Computed properties of Sr2Y2AgAuSe2Te4 (Amm2)

This crystal was modelled from SrYAuSeTe2 (Cmcm) by replacing 50% of the Au by Ag in an ordered pattern.

We optimised the atoms and lattice with plane-wave HSE06 in our DFT code, keeping the symmetry. For comparison we relaxed it with r2SCAN (our DFT code) and the machine-learned potential SevenNet-0.

Computing times, on virtual CPUs of a shared AMD EPYC server
Method | k-points | One run
HSE06 (our DFT code) | 5×5×2 | 2.8 min on 4 CPUs
r2SCAN (our DFT code) | 7×7×3 | 3.4 min on 1 CPU
r2SCAN+D3(BJ)-ATM (our DFT code) | 7×7×3 | 1.9 min on 1 CPU
r2SCANh (VASP) | 4×4×2 | not given
SevenNet-0 | n/a | under 1 s on 1 CPU
One run is the wall time to compute the 12-atom cell from scratch, at fixed geometry with those k-points, plus any analysis of its bands, orbitals and charges, which differs between methods. Semilocal runs correct the energies, forces and stresses of HSE06 (our DFT code) for a coarse k-mesh, and a single run's time leaves them out.

Spin-orbit coupling is left out of the properties listed below, though the crystal holds Te.

The crystal is orthorhombic (Amm2). Its primitive cell in POSCAR format:
Sr2Y2AgAuSe2Te4
1.0
2.1837 -7.2752 0
2.1837 7.2752 0
0 0 10.858
Se Sr Y Te Ag Au
2 2 2 4 1 1
Direct
0.0808 0.9192 0.25
0.919 0.081 0.75
0.7383 0.2617 0.25
0.2612 0.7388 0.75
0.9997 0.0003 0.9966
0.9997 0.0003 0.5034
0.6458 0.3542 0.5554
0.3538 0.6462 0.4464
0.3538 0.6462 0.0536
0.6458 0.3542 0.9446
0.4759 0.5241 0.25
0.5261 0.4739 0.75

Property | HSE06 | r2SCAN | SevenNet-0
Band gap (eV) | 1.53 | 1.20 | n/a
Formation energy (eV/atom) | −1.494 | −1.512 | −1.334
Volume per atom (Å³) | 28.75 | 28.92 | 29.19
Harmonic-mean electron mass (m_e) | n/a | 0.633 | n/a
Harmonic-mean hole mass (m_e) | n/a | 0.32 | n/a

In HSE06 the gap is indirect. Local-orbital PBEsol in the program CP2K disagrees on the band gap, giving 0.64 eV. PBEsol in our DFT code disagrees on the band gap, giving 0.67 eV.

At 0 K, HSE06 finds no imaginary vibration at the zone centre, though PBEsol in our DFT code finds a vibration that is very soft or unstable.